Relaxed structures: SrTi2PbO6

In SrTi2PbO6 at 2 GPa, every Ti atom was replaced by Al, Sc or Ru. Each began in the structure of SrTi2PbO6, and the atoms and the lattice relaxed at 2 GPa within its symmetry.

SrTi2PbO6 (P4/mmm), at 2 GPa, relaxed in r2SCAN (VASP):
{"group": "P4/mmm", "cell": {"a": 3.912, "c": 7.83}, "sites": [["O", "1a", 0, 0, 0], ["O", "1b", 0, 0, 0.5], ["O", "4i", 0, 0.5, 0.2547], ["Pb", "1c", 0.5, 0.5, 0], ["Sr", "1d", 0.5, 0.5, 0.5], ["Ti", "2g", 0, 0, 0.2515]]}

SrTi2PbO6 (P4/mmm), at 2 GPa, relaxed in PBE (VASP):
{"group": "P4/mmm", "cell": {"a": 3.937, "c": 7.878}, "sites": [["O", "1a", 0, 0, 0], ["O", "1b", 0, 0, 0.5], ["O", "4i", 0, 0.5, 0.2539], ["Pb", "1c", 0.5, 0.5, 0], ["Sr", "1d", 0.5, 0.5, 0.5], ["Ti", "2g", 0, 0, 0.2511]]}

SrAl2PbO6 (P4/mmm), at 2 GPa, relaxed in PBE (VASP):
{"group": "P4/mmm", "cell": {"a": 3.804, "c": 7.558}, "sites": [["Al", "2g", 0, 0, 0.2495], ["O", "1a", 0, 0, 0], ["O", "1b", 0, 0, 0.5], ["O", "4i", 0, 0.5, 0.242], ["Pb", "1c", 0.5, 0.5, 0], ["Sr", "1d", 0.5, 0.5, 0.5]]}

SrSc2PbO6 (P4/mmm), at 2 GPa, relaxed in PBE (VASP):
{"group": "P4/mmm", "cell": {"a": 4.115, "c": 8.244}, "sites": [["O", "1a", 0, 0, 0], ["O", "1b", 0, 0, 0.5], ["O", "4i", 0, 0.5, 0.2586], ["Pb", "1c", 0.5, 0.5, 0], ["Sc", "2g", 0, 0, 0.249], ["Sr", "1d", 0.5, 0.5, 0.5]]}

SrRu2PbO6 (P4/mmm), at 2 GPa, relaxed in LDA (Quantum ESPRESSO):
{"group": "P4/mmm", "cell": {"a": 3.872, "c": 7.721}, "sites": [["O", "1a", 0, 0, 0], ["O", "1b", 0, 0, 0.5], ["O", "4i", 0, 0.5, 0.2517], ["Pb", "1c", 0.5, 0.5, 0], ["Ru", "2g", 0, 0, 0.2515], ["Sr", "1d", 0.5, 0.5, 0.5]]}

SrRu2PbO6 (P4/mmm), at 2 GPa, relaxed in PBE (VASP):
{"group": "P4/mmm", "cell": {"a": 3.965, "c": 7.827}, "sites": [["O", "1a", 0, 0, 0], ["O", "1b", 0, 0, 0.5], ["O", "4i", 0, 0.5, 0.2497], ["Pb", "1c", 0.5, 0.5, 0], ["Ru", "2g", 0, 0, 0.251], ["Sr", "1d", 0.5, 0.5, 0.5]]}
